Relaxed structures: BeZn3Se4

In BeZn3Se4, one Be atom in 4 was replaced by B or Ga. All runs used one cell of 32 atoms, in which the atoms and the lattice relaxed.

B substituting for Be in BeZn3Se4 (I-42m), 1 in 4, relaxed in r2SCAN (VASP):
{"group": "I-4m2", "cell": {"a": 7.882, "c": 21.839}, "sites": [["B", "2a", 0, 0, 0], ["Be", "2b", 0, 0, 0.5], ["Be", "2c", 0, 0.5, 0.25], ["Be", "2d", 0, 0.5, 0.75], ["Se", "8i", 0, 0.2221, 0.0557], ["Se", "8i", 0, 0.2353, 0.5587], ["Se", "8i", 0, 0.2646, 0.8088], ["Se", "8i", 0, 0.2685, 0.3109], ["Zn", "4e", 0, 0, 0.2521], ["Zn", "4f", 0, 0.5, 0.0022], ["Zn", "16j", 0.2471, 0.2499, 0.8759]]}

B substituting for Be in BeZn3Se4 (I-42m), 1 in 4, relaxed in PBEsol (VASP):
{"group": "I-4m2", "cell": {"a": 7.842, "c": 21.691}, "sites": [["B", "2a", 0, 0, 0], ["Be", "2b", 0, 0, 0.5], ["Be", "2c", 0, 0.5, 0.25], ["Be", "2d", 0, 0.5, 0.75], ["Se", "8i", 0, 0.2207, 0.0556], ["Se", "8i", 0, 0.2348, 0.5586], ["Se", "8i", 0, 0.2647, 0.8084], ["Se", "8i", 0, 0.2695, 0.3112], ["Zn", "4e", 0, 0, 0.2526], ["Zn", "4f", 0, 0.5, 0.002], ["Zn", "16j", 0.2466, 0.25, 0.8759]]}

Ga substituting for Be in BeZn3Se4 (I-42m), 1 in 4, relaxed in r2SCAN (VASP):
{"group": "I-4m2", "cell": {"a": 7.923, "c": 22.364}, "sites": [["Be", "2b", 0, 0, 0.5], ["Be", "2c", 0, 0.5, 0.25], ["Be", "2d", 0, 0.5, 0.75], ["Ga", "2a", 0, 0, 0], ["Se", "8i", 0, 0.2337, 0.5592], ["Se", "8i", 0, 0.2583, 0.0669], ["Se", "8i", 0, 0.2595, 0.3053], ["Se", "8i", 0, 0.2696, 0.8107], ["Zn", "4e", 0, 0, 0.2448], ["Zn", "4f", 0, 0.5, 0.5008], ["Zn", "16j", 0.2428, 0.2433, 0.6277]]}

Ga substituting for Be in BeZn3Se4 (I-42m), 1 in 4, relaxed in PBEsol (VASP):
{"group": "I-4m2", "cell": {"a": 7.882, "c": 22.247}, "sites": [["Be", "2b", 0, 0, 0.5], ["Be", "2c", 0, 0.5, 0.25], ["Be", "2d", 0, 0.5, 0.75], ["Ga", "2a", 0, 0, 0], ["Se", "8i", 0, 0.2334, 0.559], ["Se", "8i", 0, 0.2575, 0.0667], ["Se", "8i", 0, 0.2601, 0.3054], ["Se", "8i", 0, 0.27, 0.8105], ["Zn", "4e", 0, 0, 0.245], ["Zn", "4f", 0, 0.5, 0.5008], ["Zn", "16j", 0.2425, 0.2439, 0.6277]]}
